Crystal record: C12O12Ru4S4 (I-43m)

C12O12Ru4S4 was modelled from C12O12Ru4Se4 (I-43m) by replacing Se by S.

Structure relaxed by r2SCAN+rVV10 in our DFT code. Also run on that structure: the hybrid HSE06 (our DFT code) and the hybrid DD-r2SCANH+SOC (our DFT code). Relaxed separately: rVV10 (our DFT code).

Computing times, on virtual CPUs of a shared AMD EPYC server
Method | k-points | One run
r2SCAN+rVV10 (our DFT code) | 3×3×3 | 44 s on 2 CPUs
r2SCAN+rVV10 (VASP) | 3×3×3 | not given
rVV10 (our DFT code) | 3×3×3 | 52 s on 1 CPU
r2SCAN (VASP) | 3×3×3 | not given
DD-r2SCANH+SOC (our DFT code) | 2×2×2 | 2.5 min on 8 CPUs
HSE06 (our DFT code) | 2×2×2 | 65 s on 2 CPUs
One run is the wall time to compute the 32-atom cell from scratch, at fixed geometry with those k-points, plus any analysis of its bands, orbitals and charges, which differs between methods. One run of DD-r2SCANH+SOC (our DFT code) leaves out the run for its permittivity. Semilocal runs correct the energies, forces and stresses of HSE06 (our DFT code) for a coarse k-mesh, and a single run's time leaves them out.

The formation energy's elemental references include diamond-cubic C and the S8 molecule. DD-r2SCANH is a dielectric-dependent global hybrid on r2SCAN, whose share of exact exchange is 1/ε∞. By the cell's electronic permittivity in r2SCAN, 1/ε∞ is 28.2%. The HSE06 k-mesh is coarse, which can put its gap about 0.05 eV off.

data_C12O12Ru4S4
_symmetry_space_group_name_H-M 'I-43m'
_symmetry_Int_Tables_number 217
_cell_length_a 9.982
_cell_length_b 9.982
_cell_length_c 9.982
_cell_angle_alpha 90
_cell_angle_beta 90
_cell_angle_gamma 90
loop_
_atom_site_label
_atom_site_fract_x
_atom_site_fract_y
_atom_site_fract_z
C1 0.1794 0.3721 0.3721
O1 0.0651 0.3706 0.3706
S1 0.1169 0.1169 0.1169
Ru1 0.3703 0.3703 0.3703

Ru has 3 C at 1.91 and 3 S at 2.47 Å.

Property | Method and value
Band gap (eV) | r2SCAN+rVV10 gives 2.73, HSE06 gives 3.51, rVV10 gives 2.34, DD-r2SCANH+SOC gives 4.61
Formation energy (eV/atom) | r2SCAN+rVV10 gives −0.776, rVV10 gives −0.808
Volume per atom (Å³) | r2SCAN+rVV10 gives 15.54, rVV10 gives 15.96
Bulk modulus (GPa) | r2SCAN+rVV10 gives 16, rVV10 gives 16
Harmonic-mean electron mass (m_e) | HSE06 gives 3.080
Shear modulus (GPa) | r2SCAN+rVV10 gives 8, rVV10 gives 7

In r2SCAN+rVV10 the gap is indirect; the valence edge is mainly S p and Ru d. BEEF-vdW in the program VASP disagrees on the volume per atom, giving 17.44 Å³.

At 0 K, rVV10 finds no imaginary vibration at the zone centre.